Relaxed structures: UIr

A uniaxial stress strained UIr along [010]. Positive strain is tensile. The atoms and the rest of the lattice relaxed, so that the only stress is the imposed one.

UIr (P21/c), spin-polarized, relaxed in PBEsol:
{"group": "P2_1/c", "cell": {"a": 5.595, "b": 10.247, "c": 5.538, "beta": 100.24}, "sites": [["Ir", "4e", 0.0856, 0.5969, 0.8346], ["Ir", "4e", 0.3506, 0.1025, 0.0771], ["U", "4e", 0.1356, 0.6431, 0.344], ["U", "4e", 0.4049, 0.1321, 0.5801]]}

UIr (P21/c), +1.5% uniaxial strain along [010], spin-polarized, relaxed in PBEsol:
{"group": "P2_1/c", "cell": {"a": 5.563, "b": 10.401, "c": 5.505, "beta": 99.76}, "sites": [["Ir", "4e", 0.0885, 0.598, 0.8369], ["Ir", "4e", 0.3523, 0.1024, 0.0808], ["U", "4e", 0.1354, 0.6417, 0.3444], ["U", "4e", 0.4031, 0.1333, 0.5833]]}

UIr (P21/c), +3% uniaxial strain along [010], spin-polarized, relaxed in PBEsol:
{"group": "P2_1/c", "cell": {"a": 5.532, "b": 10.555, "c": 5.478, "beta": 99.2}, "sites": [["Ir", "4e", 0.0916, 0.5989, 0.8395], ["Ir", "4e", 0.3541, 0.1024, 0.0846], ["U", "4e", 0.1354, 0.6405, 0.3452], ["U", "4e", 0.4011, 0.1342, 0.5865]]}

UIr (P21/c), +4.5% uniaxial strain along [010], spin-polarized, relaxed in PBEsol:
{"group": "P2_1/c", "cell": {"a": 5.498, "b": 10.708, "c": 5.454, "beta": 98.61}, "sites": [["Ir", "4e", 0.0948, 0.5993, 0.8425], ["Ir", "4e", 0.3554, 0.1022, 0.0882], ["U", "4e", 0.1359, 0.6396, 0.3468], ["U", "4e", 0.399, 0.1349, 0.5897]]}

UIr (P21/c), +4.5% uniaxial strain along [010], other dimensions held, spin-polarized, relaxed in PBEsol:
{"group": "P2_1/c", "cell": {"a": 5.595, "b": 10.708, "c": 5.538, "beta": 100.24}, "sites": [["Ir", "4e", 0.0967, 0.6001, 0.8413], ["Ir", "4e", 0.3558, 0.1027, 0.0874], ["U", "4e", 0.1351, 0.6384, 0.3464], ["U", "4e", 0.3965, 0.1342, 0.5897]]}
